Relaxed structures: Ca2Pd4ZnSb3

One point defect at a time was put into Ca2Pd4ZnSb3: Pd vacancy (site 1 of 3); Sb vacancy (4-fold site). The perfect cell has 30 atoms. Its lattice was held, and the atoms relaxed.

Ca2Pd4ZnSb3 (P-4m2), relaxed in r2SCAN (VASP):
{"group": "P-4m2", "cell": {"a": 4.492, "c": 10.645}, "sites": [["Ca", "2g", 0, 0.5, 0.755], ["Pd", "1a", 0, 0, 0], ["Pd", "1b", 0.5, 0.5, 0], ["Pd", "2g", 0, 0.5, 0.3772], ["Sb", "1d", 0, 0, 0.5], ["Sb", "2g", 0, 0.5, 0.135], ["Zn", "1c", 0.5, 0.5, 0.5]]}

Ca2Pd4ZnSb3 (P-4m2), relaxed in PBEsol (VASP):
{"group": "P-4m2", "cell": {"a": 4.449, "c": 10.596}, "sites": [["Ca", "2g", 0, 0.5, 0.7542], ["Pd", "1a", 0, 0, 0], ["Pd", "1b", 0.5, 0.5, 0], ["Pd", "2g", 0, 0.5, 0.376], ["Sb", "1d", 0, 0, 0.5], ["Sb", "2g", 0, 0.5, 0.1348], ["Zn", "1c", 0.5, 0.5, 0.5]]}

A neutral Pd vacancy (site 1 of 3) in Ca2Pd4ZnSb3 (P-4m2), 30-atom cell, relaxed in r2SCAN (VASP):
{"group": "C222", "cell": {"a": 6.353, "b": 19.058, "c": 10.645}, "sites": [["Ca", "4k", 0.25, 0.25, 0.754], ["Ca", "8l", 0.2457, 0.4177, 0.2392], ["Pd", "2b", 0, 0.5, 0], ["Pd", "4g", 0, 0.1708, 0], ["Pd", "4g", 0, 0.3325, 0], ["Pd", "4k", 0.25, 0.25, 0.3861], ["Pd", "8l", 0.2492, 0.4187, 0.6301], ["Sb", "2d", 0, 0, 0.5], ["Sb", "4h", 0, 0.3376, 0.5], ["Sb", "4k", 0.25, 0.25, 0.1413], ["Sb", "8l", 0.2388, 0.0816, 0.8738], ["Zn", "2c", 0, 0.5, 0.5], ["Zn", "4h", 0, 0.1627, 0.5]]}

A neutral Pd vacancy (site 1 of 3) in Ca2Pd4ZnSb3 (P-4m2), 30-atom cell, relaxed in PBEsol (VASP):
{"group": "C222", "cell": {"a": 6.292, "b": 18.877, "c": 10.596}, "sites": [["Ca", "4k", 0.25, 0.25, 0.7533], ["Ca", "8l", 0.2421, 0.4173, 0.2413], ["Pd", "2b", 0, 0.5, 0], ["Pd", "4g", 0, 0.172, 0], ["Pd", "4g", 0, 0.3336, 0], ["Pd", "4k", 0.25, 0.25, 0.3853], ["Pd", "8l", 0.2494, 0.4188, 0.6325], ["Sb", "2d", 0, 0, 0.5], ["Sb", "4h", 0, 0.3379, 0.5], ["Sb", "4k", 0.25, 0.25, 0.1415], ["Sb", "8l", 0.2327, 0.0803, 0.8758], ["Zn", "2c", 0, 0.5, 0.5], ["Zn", "4h", 0, 0.1625, 0.5]]}

A neutral Sb vacancy (4-fold site) in Ca2Pd4ZnSb3 (P-4m2), 30-atom cell, relaxed in r2SCAN (VASP):
{"group": "C222", "cell": {"a": 6.353, "b": 19.058, "c": 10.645}, "sites": [["Ca", "4k", 0.25, 0.25, 0.762], ["Ca", "8l", 0.2489, 0.0849, 0.2493], ["Pd", "2a", 0, 0, 0], ["Pd", "2b", 0, 0.5, 0], ["Pd", "4g", 0, 0.1586, 0], ["Pd", "4g", 0, 0.3428, 0], ["Pd", "4k", 0.25, 0.25, 0.3761], ["Pd", "8l", 0.1736, 0.0589, 0.5922], ["Sb", "4h", 0, 0.3421, 0.5], ["Sb", "4k", 0.25, 0.25, 0.1243], ["Sb", "8l", 0.2472, 0.0799, 0.8475], ["Zn", "2c", 0, 0.5, 0.5], ["Zn", "4h", 0, 0.1683, 0.5]]}

A neutral Sb vacancy (4-fold site) in Ca2Pd4ZnSb3 (P-4m2), 30-atom cell, relaxed in PBEsol (VASP):
{"group": "C222", "cell": {"a": 6.292, "b": 18.877, "c": 10.596}, "sites": [["Ca", "4k", 0.25, 0.25, 0.7634], ["Ca", "8l", 0.2487, 0.0855, 0.2499], ["Pd", "2a", 0, 0, 0], ["Pd", "2b", 0, 0.5, 0], ["Pd", "4g", 0, 0.1567, 0], ["Pd", "4g", 0, 0.3443, 0], ["Pd", "4k", 0.25, 0.25, 0.3722], ["Pd", "8l", 0.1696, 0.0578, 0.5923], ["Sb", "4h", 0, 0.342, 0.5], ["Sb", "4k", 0.25, 0.25, 0.1211], ["Sb", "8l", 0.2478, 0.0792, 0.8456], ["Zn", "2c", 0, 0.5, 0.5], ["Zn", "4h", 0, 0.1692, 0.5]]}
